Relaxed structures: TaW2Ti

In TaW2Ti, a fraction x of the Ta atoms was replaced by Al. Every composition used one cell of 12 atoms with 3 of these sites, and the atoms and the lattice relaxed.

TaW2Ti (Imm2), relaxed in SOGGA (VASP):
{"group": "Imm2", "cell": {"a": 3.164, "b": 4.499, "c": 9.034}, "sites": [["Ta", "2a", 0, 0, 0.993], ["Ti", "2b", 0, 0.5, 0.7548], ["W", "2a", 0, 0, 0.506], ["W", "2b", 0, 0.5, 0.2426]]}

TaW2Ti (Imm2), relaxed in r2SCAN+SOC (our DFT code):
{"group": "Imm2", "cell": {"a": 3.191, "b": 4.532, "c": 9.115}, "sites": [["Ta", "2a", 0, 0, 0.9922], ["Ti", "2b", 0, 0.5, 0.7554], ["W", "2a", 0, 0, 0.5071], ["W", "2b", 0, 0.5, 0.2417]]}

Ta2AlW6Ti3 (Imm2), relaxed in PBEsol (our DFT code):
{"group": "Imm2", "cell": {"a": 4.476, "b": 9.551, "c": 8.964}, "sites": [["Al", "2a", 0, 0, 0.9915], ["Ta", "4d", 0, 0.3318, 0.9934], ["Ti", "2b", 0, 0.5, 0.2605], ["Ti", "4d", 0, 0.1647, 0.2524], ["W", "2a", 0, 0, 0.5056], ["W", "2b", 0, 0.5, 0.74], ["W", "4d", 0, 0.1677, 0.742], ["W", "4d", 0, 0.3308, 0.508]]}

Ta2AlW6Ti3 (Imm2), relaxed in SOGGA (VASP):
{"group": "Imm2", "cell": {"a": 4.471, "b": 9.538, "c": 8.943}, "sites": [["Al", "2a", 0, 0, 0.0079], ["Ta", "4d", 0, 0.3319, 0.0062], ["Ti", "2b", 0, 0.5, 0.7398], ["Ti", "4d", 0, 0.1647, 0.7477], ["W", "2a", 0, 0, 0.4948], ["W", "2b", 0, 0.5, 0.2598], ["W", "4d", 0, 0.1675, 0.2578], ["W", "4d", 0, 0.331, 0.4925]]}

Ta2AlW6Ti3 (Imm2), relaxed in r2SCAN+SOC (our DFT code):
{"group": "Imm2", "cell": {"a": 4.5, "b": 9.616, "c": 9.039}, "sites": [["Al", "2a", 0, 0, 0.9907], ["Ta", "4d", 0, 0.3322, 0.9928], ["Ti", "2b", 0, 0.5, 0.2603], ["Ti", "4d", 0, 0.1643, 0.253], ["W", "2a", 0, 0, 0.5063], ["W", "2b", 0, 0.5, 0.7396], ["W", "4d", 0, 0.1674, 0.7405], ["W", "4d", 0, 0.3307, 0.5098]]}

Ta2AlW6Ti3 (Imm2), relaxed in HSE06 (our DFT code):
{"group": "Imm2", "cell": {"a": 4.488, "b": 9.644, "c": 9.05}, "sites": [["Al", "2a", 0, 0, 0.9888], ["Ta", "4d", 0, 0.3331, 0.9919], ["Ti", "2b", 0, 0.5, 0.2619], ["Ti", "4d", 0, 0.164, 0.2529], ["W", "2a", 0, 0, 0.5079], ["W", "2b", 0, 0.5, 0.7375], ["W", "4d", 0, 0.1673, 0.7385], ["W", "4d", 0, 0.3296, 0.5133]]}

Ta2AlW6Ti3 (Imm2), relaxed in HSEsol (our DFT code):
{"group": "Imm2", "cell": {"a": 4.457, "b": 9.574, "c": 8.99}, "sites": [["Al", "2a", 0, 0, 0.9891], ["Ta", "4d", 0, 0.333, 0.9921], ["Ti", "2b", 0, 0.5, 0.262], ["Ti", "4d", 0, 0.1641, 0.2527], ["W", "2a", 0, 0, 0.5075], ["W", "2b", 0, 0.5, 0.7378], ["W", "4d", 0, 0.1673, 0.739], ["W", "4d", 0, 0.3298, 0.5126]]}

TaAl2W6Ti3 (Imm2), relaxed in PBEsol (our DFT code):
{"group": "Imm2", "cell": {"a": 4.424, "b": 9.762, "c": 8.732}, "sites": [["Al", "4d", 0, 0.182, 0.9948], ["Ta", "2b", 0, 0.5, 0.9961], ["Ti", "2a", 0, 0, 0.2401], ["Ti", "4d", 0, 0.3303, 0.262], ["W", "2a", 0, 0, 0.7591], ["W", "2b", 0, 0.5, 0.4995], ["W", "4d", 0, 0.1582, 0.5076], ["W", "4d", 0, 0.335, 0.7327]]}

AlW2Ti (Imm2), relaxed in r2SCAN (our DFT code):
{"group": "Imm2", "cell": {"a": 3.284, "b": 4.42, "c": 8.719}, "sites": [["Al", "2a", 0, 0, 0.9933], ["Ti", "2b", 0, 0.5, 0.76], ["W", "2a", 0, 0, 0.5073], ["W", "2b", 0, 0.5, 0.2358]]}

AlW2Ti (Imm2), relaxed in PBEsol (our DFT code):
{"group": "Imm2", "cell": {"a": 3.265, "b": 4.391, "c": 8.681}, "sites": [["Al", "2a", 0, 0, 0.994], ["Ti", "2b", 0, 0.5, 0.7605], ["W", "2a", 0, 0, 0.5059], ["W", "2b", 0, 0.5, 0.236]]}

AlW2Ti (Imm2), relaxed in SOGGA (VASP):
{"group": "Imm2", "cell": {"a": 3.261, "b": 4.384, "c": 8.664}, "sites": [["Al", "2a", 0, 0, 0.9944], ["Ti", "2b", 0, 0.5, 0.76], ["W", "2a", 0, 0, 0.5055], ["W", "2b", 0, 0.5, 0.2365]]}

AlW2Ti (Imm2), relaxed in HSE06 (our DFT code):
{"group": "Imm2", "cell": {"a": 3.28, "b": 4.418, "c": 8.714}, "sites": [["Al", "2a", 0, 0, 0.993], ["Ti", "2b", 0, 0.5, 0.7597], ["W", "2a", 0, 0, 0.5087], ["W", "2b", 0, 0.5, 0.235]]}

AlW2Ti (Imm2), relaxed in HSEsol (our DFT code):
{"group": "Imm2", "cell": {"a": 3.258, "b": 4.39, "c": 8.663}, "sites": [["Al", "2a", 0, 0, 0.9933], ["Ti", "2b", 0, 0.5, 0.76], ["W", "2a", 0, 0, 0.5081], ["W", "2b", 0, 0.5, 0.235]]}
